Relaxed structures: AuAlS2

Biaxial strain was applied to AuAlS2 in the (010) plane. Positive strain is tensile. Indices refer to the conventional cell of the ordered crystal (Pmma). On the cubic axes of the simpler crystal in which Al and Au aren't told apart, (010) is of the type {110}. The atoms and the rest of the lattice relaxed, so that the only stress is the imposed one.

AuAlS2 (P4/mmm), -1% biaxial strain in the (010) plane, relaxed in rev-vdW-DF2 (VASP):
{"group": "Pmmm", "cell": {"a": 3.661, "b": 3.737, "c": 5.065}, "sites": [["Al", "1f", 0.5, 0.5, 0], ["Au", "1c", 0, 0, 0.5], ["S", "1a", 0, 0, 0], ["S", "1h", 0.5, 0.5, 0.5]]}

AuAlS2 (P4/mmm), -0.5% biaxial strain in the (010) plane, relaxed in rev-vdW-DF2 (VASP):
{"group": "Pmma", "cell": {"a": 10.181, "b": 3.718, "c": 3.68}, "sites": [["Al", "2f", 0.25, 0.5, 0.4997], ["Au", "2a", 0, 0, 0], ["S", "2d", 0, 0.5, 0.5], ["S", "2e", 0.25, 0, 0]]}

AuAlS2 (P4/mmm), +0.5% biaxial strain in the (010) plane, relaxed in rev-vdW-DF2 (VASP):
{"group": "Pmma", "cell": {"a": 10.283, "b": 3.68, "c": 3.717}, "sites": [["Al", "2f", 0.25, 0.5, 0.501], ["Au", "2a", 0, 0, 0], ["S", "2d", 0, 0.5, 0.5], ["S", "2e", 0.25, 0, 0.9998]]}

AuAlS2 (P4/mmm), +1% biaxial strain in the (010) plane, relaxed in rev-vdW-DF2 (VASP):
{"group": "Pmma", "cell": {"a": 10.335, "b": 3.661, "c": 3.735}, "sites": [["Al", "2f", 0.25, 0.5, 0.5013], ["Au", "2a", 0, 0, 0], ["S", "2d", 0, 0.5, 0.5], ["S", "2e", 0.25, 0, 0.9997]]}

AuAlS2 (P4/mmm), +1% biaxial strain in the (010) plane, other dimensions held, relaxed in rev-vdW-DF2 (VASP):
{"group": "Pmma", "cell": {"a": 10.335, "b": 3.698, "c": 3.735}, "sites": [["Al", "2f", 0.25, 0.5, 0.503], ["Au", "2a", 0, 0, 0], ["S", "2d", 0, 0.5, 0.5], ["S", "2e", 0.25, 0, 0.999]]}
